Relaxed structures: AsP

One point defect at a time was put into a sheet of AsP: P vacancy; As vacancy. The perfect cell has 32 atoms. Its lattice was held, and the atoms relaxed.

A sheet of AsP, relaxed in r2SCAN:
32
Lattice="13.7343 0 0 -6.8672 11.8943 0 0 0 14.3136" pbc="T T F"
As 0 0 6.507
As 3.434 0 6.507
As 6.867 0 6.507
As 10.301 0 6.507
As -1.717 2.974 6.507
As 1.717 2.974 6.507
As 5.15 2.974 6.507
As 8.584 2.974 6.507
As -3.434 5.947 6.507
As 0 5.947 6.507
As 3.434 5.947 6.507
As 6.867 5.947 6.507
As -5.15 8.921 6.507
As -1.717 8.921 6.507
As 1.717 8.921 6.507
As 5.15 8.921 6.507
P 0 1.982 7.806
P 3.434 1.982 7.806
P 6.867 1.982 7.806
P 10.301 1.982 7.806
P -1.717 4.956 7.806
P 1.717 4.956 7.806
P 5.15 4.956 7.806
P 8.584 4.956 7.806
P -3.434 7.93 7.806
P 0 7.93 7.806
P 3.434 7.93 7.806
P 6.867 7.93 7.806
P -5.15 10.903 7.806
P -1.717 10.903 7.806
P 1.717 10.903 7.806
P 5.15 10.903 7.806

A sheet of AsP, relaxed in PBEsol:
32
Lattice="13.6021 0 0 -6.8011 11.7798 0 0 0 14.3136" pbc="T T F"
As 0 0 6.497
As 3.401 0 6.497
As 6.801 0 6.497
As 10.202 0 6.497
As -1.7 2.945 6.497
As 1.7 2.945 6.497
As 5.101 2.945 6.497
As 8.501 2.945 6.497
As -3.401 5.89 6.497
As 0 5.89 6.497
As 3.401 5.89 6.497
As 6.801 5.89 6.497
As -5.101 8.835 6.497
As -1.7 8.835 6.497
As 1.7 8.835 6.497
As 5.101 8.835 6.497
P 0 1.963 7.817
P 3.401 1.963 7.817
P 6.801 1.963 7.817
P 10.202 1.963 7.817
P -1.7 4.908 7.817
P 1.7 4.908 7.817
P 5.101 4.908 7.817
P 8.501 4.908 7.817
P -3.401 7.853 7.817
P 0 7.853 7.817
P 3.401 7.853 7.817
P 6.801 7.853 7.817
P -5.101 10.798 7.817
P -1.7 10.798 7.817
P 1.7 10.798 7.817
P 5.101 10.798 7.817

A neutral P vacancy in a sheet of AsP, 32-atom cell, relaxed in r2SCAN:
31
Lattice="13.7343 0 0 -6.8672 11.8943 0 0 0 14.3136" pbc="T T F"
As 0 0.033 6.461
As 3.427 0.004 6.485
As 6.867 0.006 6.521
As 10.308 0.004 6.485
As -1.688 2.957 6.461
As 1.688 2.957 6.461
As 5.149 2.985 6.527
As 8.585 2.985 6.527
As 0 5.939 6.485
As 3.443 5.94 6.527
As 6.867 5.947 6.54
As 10.292 5.94 6.527
As -1.722 8.918 6.521
As 1.722 8.918 6.521
As 5.161 8.916 6.527
As 8.574 8.916 6.527
P 3.348 1.986 7.775
P 6.867 1.977 7.833
P 10.386 1.986 7.775
P -1.677 4.88 7.775
P 1.677 4.88 7.775
P 5.141 4.95 7.839
P 8.594 4.95 7.839
P -3.429 7.932 7.833
P 0 7.914 7.809
P 3.429 7.932 7.833
P 6.867 7.941 7.839
P -1.73 10.911 7.809
P 1.73 10.911 7.809
P -5.196 10.975 7.775
P 5.196 10.975 7.775

A neutral P vacancy in a sheet of AsP, 32-atom cell, relaxed in PBEsol:
31
Lattice="13.6021 0 0 -6.8011 11.7798 0 0 0 14.3136" pbc="T T F"
As 3.396 0.003 6.48
As 6.801 0.004 6.503
As 10.206 0.003 6.48
As 0 0.081 6.468
As -1.63 2.904 6.468
As 1.63 2.904 6.468
As 5.085 2.955 6.512
As 8.517 2.955 6.512
As 0 5.885 6.48
As 3.401 5.871 6.512
As 6.801 5.89 6.517
As 10.201 5.871 6.512
As -1.703 8.833 6.503
As 1.703 8.833 6.503
As 5.117 8.844 6.512
As 8.485 8.844 6.512
P 3.307 1.963 7.796
P 6.801 1.957 7.831
P 10.295 1.963 7.796
P -1.653 4.828 7.796
P 1.653 4.828 7.796
P 5.092 4.903 7.843
P 8.51 4.903 7.843
P 0 7.843 7.818
P -3.395 7.856 7.831
P 3.395 7.856 7.831
P 6.801 7.863 7.843
P -1.709 10.803 7.818
P 1.709 10.803 7.818
P -5.147 10.879 7.796
P 5.147 10.879 7.796

A neutral As vacancy in a sheet of AsP, 32-atom cell, relaxed in r2SCAN:
31
Lattice="13.7343 0 0 -6.8672 11.8943 0 0 0 14.3136" pbc="T T F"
As 6.867 0.005 6.483
As -1.67 2.899 6.538
As 1.67 2.899 6.538
As 5.135 2.965 6.508
As 8.599 2.965 6.508
As 0 5.937 6.474
As 3.438 5.944 6.483
As 10.296 5.944 6.483
As 6.867 5.964 6.508
As -1.725 8.926 6.474
As 1.725 8.926 6.474
As -5.192 8.998 6.538
As 5.192 8.998 6.538
As -3.521 11.891 6.538
As 3.521 11.891 6.538
P 0 1.923 7.839
P 3.426 1.978 7.831
P 6.867 1.976 7.795
P 10.309 1.978 7.831
P -1.705 4.963 7.789
P 1.705 4.963 7.789
P 5.145 4.959 7.795
P 8.589 4.959 7.795
P -3.421 7.936 7.789
P 0 7.93 7.775
P 3.421 7.936 7.789
P 6.867 7.939 7.831
P -5.201 10.933 7.839
P -1.716 10.889 7.789
P 1.716 10.889 7.789
P 5.201 10.933 7.839

A neutral As vacancy in a sheet of AsP, 32-atom cell, relaxed in PBEsol:
31
Lattice="13.6021 0 0 -6.8011 11.7798 0 0 0 14.3136" pbc="T T F"
As 3.301 0.005 6.519
As 6.801 0.009 6.496
As 10.301 0.005 6.519
As 1.655 2.856 6.519
As 5.091 2.939 6.509
As 8.512 2.939 6.509
As 11.947 2.856 6.519
As 0 5.882 6.471
As 3.408 5.886 6.496
As 6.801 5.902 6.509
As 10.194 5.886 6.496
As -1.707 8.839 6.471
As 1.707 8.839 6.471
As 5.155 8.919 6.519
As 8.447 8.919 6.519
P 0 1.748 7.778
P 3.391 1.958 7.843
P 6.801 1.961 7.825
P 10.211 1.958 7.843
P -1.675 4.899 7.807
P 1.675 4.899 7.807
P 5.099 4.909 7.825
P 8.503 4.909 7.825
P -3.396 7.88 7.807
P 0 7.853 7.798
P 3.396 7.88 7.807
P 6.801 7.864 7.843
P -1.721 10.781 7.807
P 1.721 10.781 7.807
P -5.287 10.906 7.778
P 5.287 10.906 7.778
